Computed properties of Sr2Mg2ZnHg3Si4 (Cm)

This crystal was built from SrMgZn2Si2 (P-3m1) by replacing 75% of the Zn by Cu in an ordered pattern, then replacing Cu by Hg.

Method
The geometry is from r2SCAN (our DFT code, 500 eV cutoff) under symmetry constraints. Values from the hybrid HSE06 (our DFT code) and PBEsol (our DFT code) follow a separate relaxation.

Computing times, on virtual CPUs of a shared AMD EPYC server
Method | k-points | One run
r2SCAN (our DFT code) | 7×5×7 | 3.6 min on 1 CPU
PBEsol (our DFT code) | 7×5×7 | 2.4 min on 1 CPU
r2SCAN (our DFT code, second run) | 7×5×7 | 1.9 min on 2 CPUs
HSE06 (our DFT code) | 7×5×7 | 1.9 min on 12 CPUs
One run is the wall time to compute the 12-atom cell from scratch, at fixed geometry with those k-points, plus any analysis of its bands, orbitals and charges, which differs between methods.

HSE06 tends to make a metal's bands too wide and its moments too large, so a GGA is often nearer to measurement. The density of states is a broadened average over interpolated bands, and can be 20% or more from the value at the Fermi level itself.

Properties
Property | Method and value
Formation energy (eV/atom) | r2SCAN gives −0.208, HSE06 gives −0.186, PBEsol gives −0.241
Volume per atom (Å³) | r2SCAN gives 22.06, HSE06 gives 22.12, PBEsol gives 21.27
Bulk modulus (GPa) | r2SCAN gives 57, PBEsol gives 56
Density of states within 0.4 eV of E_F (states/eV per atom) | r2SCAN gives 0.16, HSE06 gives 0.12, PBEsol gives 0.21
Shear modulus (GPa) | r2SCAN gives 24

It has no band gap in r2SCAN. It has none in HSE06 either. Local-orbital PBEsol in the program CP2K has no result, as its relaxation didn't settle in 14 steps.

Stability
At 0 K, PBEsol finds no imaginary vibration at the zone centre.

Structure
The crystal is monoclinic (Cm). Its primitive cell in fractional coordinates:
a, b, c = 4.356, 7.617, 9.131 Å; α, β, γ = 115.08°, 103.8°, 90°
Mg 0.7499 0.7573 0.4998
Mg 0.2534 0.2445 0.5068
Si 0.641 0.9638 0.2819
Si 0.1409 0.4927 0.2818
Si 0.3789 0.0416 0.7578
Si 0.8762 0.5419 0.7524
Hg 0.8444 0.176 0.6887
Hg 0.3361 0.6681 0.6722
Hg 0.6415 0.3082 0.2829
Zn 0.1395 0.8094 0.279
Sr 0.9993 0.9962 0.9987
Sr 0.499 0.5004 0.998